SiAsPO7 (P21)

SiAsPO7 was built from SiP2O7 (P21/c) by replacing 50% of the P by As in an ordered pattern.

Method
PBEsol: plane-wave DFT (VASP), gave the structure
HSE06: hybrid DFT (VASP), at the PBEsol geometry
MACE-MPA-0: machine-learned potential, relaxed for itself

Computing times, on virtual CPUs of a shared server
Method | k-points | One run
PBEsol (VASP) | 5×3×3 | not given
r2SCAN (GPAW) | 5×3×3 | 6.4 min on 6 CPUs
HSE06 (VASP) | 3×2×2 | not given
MACE-MPA-0 | n/a | under 1 s on 1 CPU
One run is the wall time to compute the 20-atom cell from scratch, at fixed geometry with those k-points, plus any analysis of its bands, orbitals and charges, which differs between methods.

The formation energy's elemental references include orthorhombic P.

Structure
data_SiAsPO7
_symmetry_space_group_name_H-M 'P21'
_symmetry_Int_Tables_number 4
_cell_length_a 4.43
_cell_length_b 7.309
_cell_length_c 6.459
_cell_angle_alpha 90
_cell_angle_beta 104.29
_cell_angle_gamma 90
loop_
_atom_site_label
_atom_site_fract_x
_atom_site_fract_y
_atom_site_fract_z
O1 0.6324 0.4803 0.0235
O2 0.6363 0.0045 0.5014
O3 0.258 0.3084 0.1726
O4 0.2525 0.1991 0.6467
O5 0.2175 0.6573 0.1391
O6 0.8162 0.3589 0.3958
O7 0.0343 0.4908 0.7566
Si1 0.4903 0.0016 0.7343
As1 0.1062 0.1135 0.0556
P1 0.12 0.3855 0.5675

Properties
Band gap (eV): PBEsol gives 3.14, HSE06 gives 5.17
Formation energy (eV/atom): PBEsol gives −1.970, MACE-MPA-0 gives −2.009
Volume per atom (Å³): PBEsol gives 10.13, MACE-MPA-0 gives 10.55
Bulk modulus (GPa): MACE-MPA-0 gives 135

In PBEsol the gap is direct; the valence edge is mainly O p; the conduction edge is mainly O s, O p and As s.

Stability
At 0 K, MACE-MPA-0 finds no imaginary vibration in a supercell of 80 atoms. Its PBEsol energy of mixing from SiP2O7 and SiAs2O7 in the P21/c structure is +7 meV/atom.